Magnetic moments of Ca2Mn2SiO7 (P21)

The starting structure is that of Sr2Al2SiO7 (P21), with Al replaced by Mn, and Sr replaced by Ca.

VASP relaxed the atoms and the lattice in PBE+U, with PBE PAW potentials (O, Si, Ca_pv, Mn_pv), a 520 eV cutoff, Gaussian smearing of 0.05 eV, U = 3.9 eV on Mn d and 4×3×3 k-points along the computed cell's own vectors. r2SCAN was run once at that geometry, with no U, from the same starting spins. The spins are collinear and spin–orbit coupling is left out, so no moment has an orbital part. An atom's moment is the part within a sphere round it, so the atoms' moments needn't add up to the cell's. In a test, such moments on V to Ni lay typically 0.2 to 0.4 μB from measured ordered moments. In a test, a search of spin orders like the one below ended with antiparallel spins for three in four known antiferromagnets, and with parallel ones for seven in eight ferromagnets.

Computing times, on virtual CPUs of a shared server
Method | k-points | Work | Runs | Total CPU time
PBE+U (VASP) | 4×3×3 | 1 cell of 24 atoms, relaxed | 6 | 2.5 h
r2SCAN (VASP) | 4×3×3 | 1 cell of 24 atoms, fixed geometry | 1 | 48 min
A total includes any relaxation, mostly from another method's geometry, and further runs for band edges, spin states, other properties or references, whose cells and meshes can differ.

The atoms moved far, or the cell changed much in shape, as it relaxed. So its bonds may not be those of the starting structure. The PBE+U formation energy is against the pure elements, each relaxed by the same method but with no U on Mn. It includes the fitted corrections of Wang et al. (2021) that the Materials Project uses: −0.687 eV for each O and −1.668 eV for each Mn. In a test on known compounds, such values lay typically 0.05 eV per atom from measured enthalpies, and over 0.18 in one case of ten. It doesn't show whether the crystal is stable against other compounds.

Property | Method and value
Net spin moment of the 24-atom cell | PBE+U gives 0.00 μB, r2SCAN gives 0.00 μB
Formation energy | PBE+U gives −2.821 eV/atom
Volume | PBE+U gives 13.00 Å³ per atom

In PBE+U the state given has antiparallel spins that cancel, and a gap at the computed k-points. Its spins started with sizes of 5 μB on Mn. The crystal was first relaxed from a start with parallel spins, and two other patterns of signs were then tried at that geometry. The lower lay 34 meV per atom of Mn below the first state, so it was relaxed in its turn and is the one given. The first had parallel spins, with a net moment of 16.00 μB for this cell. An order that wasn't tried may lie lower. The relaxation kept the symmetry of the atoms and their starting spins. Any distortions of under 0.02 Å were then averaged out.

The crystal is monoclinic (P21). Its 24-atom cell in fractional coordinates:
a, b, c = 5.258, 7.225, 8.23 Å; α, β, γ = 90°, 86.1°, 90°
O 0.8079 0.9939 0.2505
O 0.1921 0.4939 0.7495
O 0.7341 0.7118 0.8425
O 0.2659 0.2118 0.1575
O 0.7462 0.3609 0.6148
O 0.2538 0.8609 0.3852
O 0.3048 0.593 0.0821
O 0.6952 0.093 0.9179
O 0.2291 0.3931 0.4539
O 0.7709 0.8931 0.5461
O 0.8583 0.6333 0.3278
O 0.1417 0.1333 0.6722
O 0.8768 0.3997 0.0597
O 0.1232 0.8997 0.9403
Si 0.0532 0.3468 0.6284
Si 0.9468 0.8468 0.3716
Ca 0.4822 0.8768 0.0854
Ca 0.5178 0.3768 0.9146
Ca 0.482 0.1224 0.4472
Ca 0.518 0.6224 0.5528
Mn 0.0905 0.4322 0.2442
Mn 0.9095 0.9322 0.7558
Mn 0.0273 0.6362 0.9557
Mn 0.9727 0.1362 0.0443

Spin moments in μB, in the same order of atoms:
PBE+U: −0.04 −0.04 −0.03 −0.03 0.00 0.00 0.09 0.09 −0.01 −0.01 −0.02 −0.02 0.02 0.02 0.00 0.00 0.00 0.00 0.00 0.00 3.78 3.78 −3.81 −3.81
r2SCAN: −0.06 −0.06 −0.03 −0.03 0.00 0.00 0.09 0.09 0.00 0.00 −0.01 −0.01 0.01 0.01 0.00 0.00 0.00 0.00 0.00 0.00 3.63 3.63 −3.66 −3.66